Relaxed structures: NaAlSe2

One point defect at a time was put into NaAlSe2: Al vacancy; Se vacancy (3-fold site); Se vacancy (4-fold site). The perfect cell has 32 atoms. Its lattice was held, and the atoms relaxed.

NaAlSe2 (C2/m), relaxed in PBEsol:
{"group": "C2/m", "cell": {"a": 6.286, "b": 13.757, "c": 6.195, "beta": 114.63}, "sites": [["Al", "4i", 0.0158, 0.5, 0.2599], ["Na", "4g", 0, 0.1548, 0], ["Se", "4g", 0, 0.3672, 0], ["Se", "4i", 0.1794, 0, 0.3493]]}

A neutral Al vacancy in NaAlSe2 (C2/m), 32-atom cell, spin-polarized, relaxed in HSE06:
31
Lattice="5.8019 -6.8548 -5.6607 -5.8019 -6.8548 5.6607 -7.129 6.8548 -5.6557" pbc="T T T"
Se -4.045 0 -7.727
Se -4.14 -5.037 -5.811
Se 2.623 -5.034 -5.666
Na -0.702 -4.761 -5.605
Na -3.746 -2.103 -5.623
Se -6.934 -1.8 -5.639
Se -6.934 1.8 -5.639
Na -3.746 2.103 -5.623
Se -0.783 -1.944 -5.509
Al -4.429 -6.855 -4.355
Al -1.278 0 -4.27
Al 2.059 -6.855 -4.207
Al -7.626 0 -4.224
Se -0.266 -6.855 -3.603
Se -3.625 0 -3.641
Se -5.933 -6.855 -2.473
Se -3.565 -6.855 -2.143
Se -0.329 0 -2.042
Se -6.896 0 -1.948
Al -9.251 0 -1.591
Al -2.656 0 -1.502
Al 0.77 -6.855 -1.447
Na -0.117 -11.45 -0.354
Na -0.117 -2.26 -0.354
Se -9.942 -1.818 -0.15
Na -3.712 -8.971 0.048
Na -3.712 -4.739 0.048
Se -3.179 -1.821 -0.006
Na -6.504 -2.094 0.056
Se -6.585 -4.911 0.152
Se -2.863 -6.855 1.824

A neutral Al vacancy in NaAlSe2 (C2/m), 32-atom cell, spin-polarized, relaxed in PBEsol:
31
Lattice="5.6813 -6.8783 -5.6758 -5.6813 -6.8783 5.6758 -6.8911 6.8783 -5.5782" pbc="T T T"
Se -3.861 0 -7.642
Se 2.563 -5.054 -5.665
Se -3.942 -5.047 -5.728
Na -0.663 -4.748 -5.582
Na -3.622 -2.121 -5.581
Se -6.801 -1.813 -5.595
Se -6.801 1.813 -5.595
Na -3.622 2.121 -5.581
Se -0.682 -1.94 -5.501
Al -4.26 -6.878 -4.278
Al -1.187 0 -4.255
Al 2 -6.878 -4.205
Al -7.421 0 -4.145
Se -0.339 -6.878 -3.618
Se -3.552 0 -3.643
Se -5.767 -6.878 -2.38
Se -3.369 -6.878 -2.078
Se -0.258 0 -2.012
Se -6.612 0 -1.893
Al 0.699 -6.878 -1.463
Al -8.969 0 -1.502
Al -2.593 0 -1.492
Na -0.091 -11.53 -0.273
Na -0.091 -2.227 -0.273
Se -9.624 -1.831 -0.053
Na -3.474 -9.011 0.028
Na -3.474 -4.745 0.028
Se -3.119 -1.825 0.011
Na -6.345 -2.13 0.094
Se -6.363 -4.938 0.175
Se -2.893 -6.878 1.863

A neutral Al vacancy in NaAlSe2 (C2/m), 32-atom cell, spin-polarized, relaxed in r2SCAN:
31
Lattice="5.7764 -6.8482 -5.6662 -5.7764 -6.8482 5.6662 -7.0511 6.8482 -5.6136" pbc="T T T"
Se -3.995 0 -7.673
Se -4.029 -5.02 -5.794
Se 2.615 -5.024 -5.647
Na -0.683 -4.752 -5.61
Na -3.704 -2.098 -5.591
Se -6.916 -1.809 -5.627
Se -6.916 1.809 -5.627
Na -3.704 2.098 -5.591
Se -0.735 -1.945 -5.453
Al -4.354 -6.848 -4.359
Al 2.034 -6.848 -4.2
Al -7.574 0 -4.205
Al -1.231 0 -4.224
Se -0.297 -6.848 -3.616
Se -3.586 0 -3.616
Se -5.954 -6.848 -2.56
Se -3.579 -6.848 -2.126
Se -0.297 0 -1.987
Se -6.793 0 -1.947
Al -9.144 0 -1.571
Al 0.731 -6.848 -1.46
Al -2.628 0 -1.471
Na -0.082 -11.483 -0.222
Na -0.082 -2.214 -0.222
Se -9.805 -1.828 -0.128
Na -3.624 -8.967 0.019
Na -3.624 -4.73 0.019
Se -3.162 -1.825 0.019
Na -6.459 -2.096 0.056
Se -6.511 -4.903 0.214
Se -2.885 -6.848 1.826

A neutral Se vacancy (3-fold site) in NaAlSe2 (C2/m), 32-atom cell, relaxed in HSE06:
31
Lattice="5.8019 -6.8548 -5.6607 -5.8019 -6.8548 5.6607 -7.129 6.8548 -5.6557" pbc="T T T"
Se -4.225 0.093 -7.641
Se 2.569 -5.006 -5.659
Se -3.896 -4.824 -5.657
Na -6.99 -4.73 -5.684
Na -3.896 -2.005 -5.657
Se -0.662 -1.792 -5.704
Na -3.896 2.153 -5.657
Na -0.803 -4.73 -5.63
Se -7.131 -1.793 -5.61
Se -7.132 1.801 -5.532
Al -4.381 -6.897 -4.446
Al 1.998 -6.801 -4.183
Al -1.231 0.025 -4.244
Al -7.725 -0.052 -4.056
Se -6.733 -6.966 -3.813
Se -3.568 0.093 -3.673
Se -0.327 -6.859 -3.627
Se -3.551 -6.947 -2.149
Se -0.336 -0.004 -2.031
Se -6.862 -0.111 -1.84
Al -5.869 -6.906 -1.598
Al -2.661 0.054 -1.475
Al 0.568 -6.83 -1.414
Al -9.214 -0.042 -1.208
Se -6.463 -5.054 -0.121
Na -3.233 -8.926 0.001
Na -3.233 -4.895 0.001
Na -6.151 -2.158 0.007
Na -0.315 -2.158 -0.005
Se -3.233 -1.785 0.001
Se -2.914 -6.947 2.151

A neutral Se vacancy (3-fold site) in NaAlSe2 (C2/m), 32-atom cell, relaxed in PBEsol:
31
Lattice="5.6813 -6.8783 -5.6758 -5.6813 -6.8783 5.6758 -6.8911 6.8783 -5.5782" pbc="T T T"
Se -3.985 0.085 -7.562
Se 2.538 -5.02 -5.651
Se -0.606 -1.802 -5.666
Se -3.748 -4.851 -5.603
Na -6.806 -4.732 -5.591
Na -0.69 -4.732 -5.614
Na -3.748 -2.035 -5.603
Na -3.748 2.169 -5.603
Se -6.89 -1.802 -5.539
Se -6.887 1.813 -5.467
Al -4.231 -6.923 -4.383
Al 1.986 -6.836 -4.179
Al -1.166 0.023 -4.203
Al -7.463 -0.047 -3.984
Se -6.594 -6.979 -3.756
Se -0.351 -6.881 -3.633
Se -3.511 0.085 -3.643
Se -3.39 -6.962 -2.09
Se -0.254 -0.002 -1.994
Se -6.583 -0.1 -1.773
Al -5.714 -6.925 -1.545
Al 0.561 -6.855 -1.424
Al -2.591 0.042 -1.448
Al -8.946 -0.045 -1.146
Se -6.29 -5.065 -0.062
Na -3.143 -8.961 0.024
Na -3.143 -4.888 0.024
Na -0.236 -2.176 -0.034
Se -3.143 -1.806 0.024
Na -6.051 -2.176 0.083
Se -2.897 -6.962 2.139

A neutral Se vacancy (3-fold site) in NaAlSe2 (C2/m), 32-atom cell, relaxed in r2SCAN:
31
Lattice="5.7764 -6.8482 -5.6662 -5.7764 -6.8482 5.6662 -7.0511 6.8482 -5.6136" pbc="T T T"
Se -4.137 0.097 -7.594
Se 2.569 -4.994 -5.653
Se -0.644 -1.798 -5.681
Se -3.844 -4.835 -5.627
Na -6.939 -4.722 -5.63
Na -0.75 -4.722 -5.623
Na -3.844 -2.015 -5.627
Se -7.045 -1.798 -5.573
Na -3.844 2.184 -5.627
Se -7.053 1.807 -5.494
Al -4.334 -6.905 -4.412
Al 2.006 -6.796 -4.177
Al -1.213 0.028 -4.227
Al -7.641 -0.053 -4.02
Se -6.69 -6.963 -3.779
Se -3.551 0.097 -3.66
Se -0.321 -6.846 -3.623
Se -3.504 -6.941 -2.114
Se -0.316 0.002 -2.017
Se -6.775 -0.115 -1.808
Al -5.824 -6.901 -1.567
Al -2.643 0.052 -1.463
Al 0.575 -6.821 -1.413
Al -9.131 -0.057 -1.175
Se -6.412 -5.041 -0.094
Na -3.207 -8.924 0.013
Na -3.207 -4.872 0.013
Na -0.287 -2.159 -0.028
Se -3.207 -1.792 0.013
Na -6.126 -2.159 0.055
Se -2.91 -6.941 2.14

A neutral Se vacancy (4-fold site) in NaAlSe2 (C2/m), 32-atom cell, relaxed in HSE06:
31
Lattice="5.8019 -6.8548 -5.6607 -5.8019 -6.8548 5.6607 -7.129 6.8548 -5.6557" pbc="T T T"
Se -4.14 0 -7.652
Se -0.691 -1.798 -5.833
Se 2.694 -5.046 -5.658
Na -0.668 -4.721 -5.599
Na -3.9 -2.139 -5.65
Se -7.062 -1.801 -5.595
Se -7.062 1.801 -5.595
Na -3.9 2.139 -5.65
Se -4.108 -5.066 -5.547
Al -1.242 0 -4.33
Al 2.077 -6.855 -4.191
Al -7.693 0 -4.123
Al -4.634 -6.855 -3.97
Se -3.561 0 -3.69
Se -0.247 -6.855 -3.647
Se -0.298 0 -2.12
Se -3.376 -6.855 -1.925
Se -6.89 0 -1.867
Al -5.823 -6.855 -1.706
Al -2.609 0 -1.514
Al 0.641 -6.855 -1.429
Al -9.246 0 -1.361
Se -6.493 -5.057 -0.172
Na 0.014 -11.584 -0.131
Na 0.014 -2.126 -0.131
Na -3.304 -8.943 0.025
Na -3.304 -4.766 0.025
Se -3.108 -1.808 0.003
Na -6.47 -2.134 0.061
Se -9.91 -1.788 0.114
Se -2.902 -6.855 2.042

A neutral Se vacancy (4-fold site) in NaAlSe2 (C2/m), 32-atom cell, relaxed in PBEsol:
31
Lattice="5.6813 -6.8783 -5.6758 -5.6813 -6.8783 5.6758 -6.8911 6.8783 -5.5782" pbc="T T T"
Se -3.921 0 -7.585
Se -0.634 -1.808 -5.799
Se 2.63 -5.059 -5.66
Na -0.624 -4.721 -5.567
Na -3.75 -2.157 -5.616
Na -3.75 2.157 -5.616
Se -3.903 -5.078 -5.488
Se -6.837 -1.819 -5.531
Se -6.837 1.819 -5.531
Al -1.178 0 -4.294
Al 2.026 -6.878 -4.192
Al -7.432 0 -4.053
Al -4.447 -6.878 -3.926
Se -3.51 0 -3.678
Se -0.302 -6.878 -3.649
Se -0.234 0 -2.08
Se -3.222 -6.878 -1.865
Se -6.594 0 -1.808
Al -5.677 -6.878 -1.664
Al -2.558 0 -1.5
Al 0.612 -6.878 -1.441
Al -8.954 0 -1.297
Na 0.002 -11.65 -0.063
Se -6.315 -5.071 -0.123
Na 0.002 -2.107 -0.063
Na -3.187 -8.989 0.05
Na -3.187 -4.768 0.05
Se -3.052 -1.819 0.016
Na -6.306 -2.157 0.108
Se -9.585 -1.8 0.188
Se -2.885 -6.878 2.039

A neutral Se vacancy (4-fold site) in NaAlSe2 (C2/m), 32-atom cell, relaxed in r2SCAN:
31
Lattice="5.7764 -6.8482 -5.6662 -5.7764 -6.8482 5.6662 -7.0511 6.8482 -5.6136" pbc="T T T"
Se -4.064 0 -7.618
Se -0.665 -1.802 -5.814
Se 2.676 -5.035 -5.657
Na -0.657 -4.71 -5.578
Na -3.846 -2.141 -5.632
Se -6.99 -1.809 -5.562
Se -6.99 1.809 -5.562
Na -3.846 2.141 -5.632
Se -4.022 -5.053 -5.521
Al -1.216 0 -4.31
Al 2.061 -6.848 -4.193
Al -7.608 0 -4.09
Al -4.574 -6.848 -3.956
Se -3.54 0 -3.681
Se -0.261 -6.848 -3.643
Se -0.281 0 -2.094
Se -3.343 -6.848 -1.902
Se -6.789 0 -1.842
Al -5.786 -6.848 -1.687
Al -2.596 0 -1.503
Al 0.637 -6.848 -1.432
Al -9.145 0 -1.329
Na 0.012 -11.591 -0.074
Se -6.442 -5.046 -0.148
Na 0.012 -2.106 -0.074
Na -3.265 -8.943 0.038
Na -3.265 -4.753 0.038
Se -3.101 -1.813 0.01
Na -6.434 -2.138 0.089
Se -9.798 -1.795 0.146
Se -2.896 -6.848 2.038
